Computed properties of BaHg2GeS4 (I-42m)

BaHg2GeS4 was modelled from BaAg2GeS4 (I-42m) by replacing Ag by Hg.

Our DFT code relaxed the cell in PBE, with our DFT code's soft PAW datasets, plane waves to 420 eV, Gaussian smearing of 0.02 eV. A copy was also relaxed with the machine-learned potential PET-OMAD-S.

Computing times, on virtual CPUs of a shared Intel Xeon (Granite Rapids) server
Method | k-points | One run
PBE (our DFT code) | 5×5×5 | 23 s on 1 CPU
LAK (VASP) | 5×5×5 | not given
PET-OMAD-S | n/a | under 1 s on 1 CPU
One run is the wall time to compute the 8-atom cell from scratch, at fixed geometry with those k-points, plus any analysis of its bands, orbitals and charges, which differs between methods.

A machine-learned potential finds that this structure, once disturbed, distorts and gains at least 82 meV per atom. The formation energy's elemental references include the S8 molecule.

Property | PBE | PET-OMAD-S
Formation energy (eV/atom) | −0.629 | −0.642
Volume per atom (Å³) | 27.49 | 25.14

It has no band gap in PBE.

At 0 K, PET-OMAD-S finds it unstable, with imaginary vibration at the zone centre (down to 139i cm⁻¹).

The crystal is tetragonal (I-42m). Its primitive cell in extended XYZ format, in Å:
8
Lattice="-3.7266 3.7266 3.9585 3.7266 -3.7266 3.9585 3.7266 3.7266 -3.9585" pbc="T T T"
S 2.414 2.414 -1.297
S -1.312 1.312 5.256
S 1.312 -1.312 5.256
S 1.312 1.312 2.661
Ge 0 0 3.959
Hg 3.727 0 1.979
Hg 0 3.727 1.979
Ba 0 0 0

Ba has 8 S at 3.24 to 3.65 Å; Hg has 4 S at 2.83 Å; Ge has 4 S at 2.26 Å.